Relaxed structures: AgIn2

In AgIn2, a fraction x of the In atoms was replaced by Sn. Every composition used one cell of 6 atoms with 4 of these sites, and the atoms and the lattice relaxed.

AgIn2 (I4/mcm), relaxed in r2SCAN-L (VASP) (doubtful: the k-mesh, or the interpolation on it, may be too coarse):
{"group": "I4/mcm", "cell": {"a": 6.91, "c": 5.801}, "sites": [["Ag", "4a", 0, 0, 0.25], ["In", "8h", 0.1555, 0.3445, 0.5]]}

Ag2In3Sn (Fmm2), relaxed in PBEsol (our DFT code) (doubtful: the k-mesh, or the interpolation on it, may be too coarse):
{"group": "Fmm2", "cell": {"a": 5.604, "b": 9.665, "c": 9.727}, "sites": [["Ag", "8b", 0.25, 0.25, 0.2491], ["In", "4a", 0, 0, 0.6565], ["In", "8c", 0, 0.1552, 0.9995], ["Sn", "4a", 0, 0, 0.3463]]}

Ag2In3Sn (Fmm2), relaxed in r2SCAN-L (VASP) (doubtful: the k-mesh, or the interpolation on it, may be too coarse):
{"group": "Fmm2", "cell": {"a": 5.713, "b": 9.841, "c": 9.916}, "sites": [["Ag", "8b", 0.25, 0.25, 0.2493], ["In", "4a", 0, 0, 0.6557], ["In", "8c", 0, 0.1556, 0.9997], ["Sn", "4a", 0, 0, 0.3462]]}

Ag2In3Sn (Fmm2), relaxed in HSE06 (our DFT code) (doubtful: differences from other cells or methods may come from unequal k-meshes, smearings or other settings):
{"group": "Fmm2", "cell": {"a": 5.765, "b": 9.464, "c": 10.086}, "sites": [["Ag", "8b", 0.25, 0.25, 0.2492], ["In", "4a", 0, 0, 0.6523], ["In", "8c", 0, 0.1588, 0.0002], ["Sn", "4a", 0, 0, 0.3488]]}

AgInSn (Ima2), relaxed in r2SCAN-L (VASP) (doubtful: the k-mesh, or the interpolation on it, may be too coarse):
{"group": "Ima2", "cell": {"a": 5.757, "b": 6.995, "c": 7.023}, "sites": [["Ag", "4a", 0, 0, 0.2494], ["In", "4b", 0.25, 0.1563, 0.9067], ["Sn", "4b", 0.25, 0.6556, 0.0939]]}

AgInSn (Ima2), relaxed in HISS (our DFT code) (doubtful: differences from other cells or methods may come from unequal k-meshes, smearings or other settings):
{"group": "Ima2", "cell": {"a": 5.706, "b": 6.918, "c": 6.95}, "sites": [["Ag", "4a", 0, 0, 0.2496], ["In", "4b", 0.25, 0.1549, 0.9049], ["Sn", "4b", 0.25, 0.6544, 0.0955]]}

Ag2InSn3 (Fmm2), relaxed in PBEsol (our DFT code) (doubtful: the k-mesh, or the interpolation on it, may be too coarse):
{"group": "Fmm2", "cell": {"a": 5.728, "b": 9.979, "c": 9.511}, "sites": [["Ag", "8b", 0.25, 0.25, 0.2512], ["In", "4a", 0, 0, 0.8388], ["Sn", "4a", 0, 0, 0.1561], ["Sn", "8c", 0, 0.1539, 0.5014]]}

Ag2InSn3 (Fmm2), relaxed in r2SCAN-L (VASP) (doubtful: the k-mesh, or the interpolation on it, may be too coarse):
{"group": "Fmm2", "cell": {"a": 5.837, "b": 10.182, "c": 9.643}, "sites": [["Ag", "8b", 0.25, 0.25, 0.2514], ["In", "4a", 0, 0, 0.838], ["Sn", "4a", 0, 0, 0.1553], ["Sn", "8c", 0, 0.1527, 0.502]]}

Ag2InSn3 (Fmm2), relaxed in HSE06 (our DFT code) (doubtful: differences from other cells or methods may come from unequal k-meshes, smearings or other settings):
{"group": "Fmm2", "cell": {"a": 5.706, "b": 9.934, "c": 9.952}, "sites": [["Ag", "8b", 0.25, 0.25, 0.2496], ["In", "4a", 0, 0, 0.1568], ["Sn", "4a", 0, 0, 0.8445], ["Sn", "8c", 0, 0.1571, 0.4998]]}

AgSn2 (I4/mcm), relaxed in r2SCAN-L (VASP) (doubtful: the k-mesh, or the interpolation on it, may be too coarse):
{"group": "I4/mcm", "cell": {"a": 7.088, "c": 5.762}, "sites": [["Ag", "4a", 0, 0, 0.25], ["Sn", "8h", 0.1553, 0.3447, 0]]}

AgSn2 (I4/mcm), relaxed in HISS (our DFT code) (doubtful: differences from other cells or methods may come from unequal k-meshes, smearings or other settings):
{"group": "I4/mcm", "cell": {"a": 6.94, "c": 5.892}, "sites": [["Ag", "4a", 0, 0, 0.25], ["Sn", "8h", 0.1574, 0.3426, 0.5]]}
